Computed properties of InCuO (P2/c)

The starting structure is that of Cu2O (Pn-3m), with 1/2 of the Cu replaced by In in one ordered arrangement.

How was it computed?
Structure relaxed by PBEsol in the program Quantum ESPRESSO. Relaxed separately: the machine-learned potential MACE-MPA-0.

Computing times, on virtual CPUs of a shared server
Method | k-points | One run
PBEsol (Quantum ESPRESSO) | 7×5×5 | 5.2 min on 16 CPUs
MACE-MPA-0 | n/a | under 1 s on 1 CPU
One run is the wall time to compute the 12-atom cell from scratch, at fixed geometry with those k-points, plus any analysis of its bands, orbitals and charges, which differs between methods.

A machine-learned potential finds that this structure, once disturbed, distorts and gains at least 5 meV per atom. The density of states is a broadened average over interpolated bands, and can be 20% or more from the value at the Fermi level itself. The k-mesh alone can make changes of about 3% in the density of states, so its trend here is hardly resolved.

What does the calculation predict?
Formation energy (eV/atom): PBEsol gives −0.463, MACE-MPA-0 gives −0.571
Volume per atom (Å³): PBEsol gives 16.90, MACE-MPA-0 gives 18.37
Bulk modulus (GPa): MACE-MPA-0 gives 36
Density of states within 0.4 eV of E_F (states/eV per atom): PBEsol gives 0.24

It has no band gap in PBEsol.

What is known of its stability?
At 0 K, MACE-MPA-0 finds no imaginary vibration in a supercell of 48 atoms.

Where are the atoms?
The crystal is monoclinic, P2/c (No. 13), with a = 4.733 Å, b = 6.709 Å, c = 6.560 Å, β = 103.2°. Its sites are O 4g (0.236, 0.193, 0.007); Cu 2e (0, 0.170, 3/4), 2d (1/2, 0, 0); In 2e (0, 0.276, 1/4), 2b (1/2, 1/2, 0).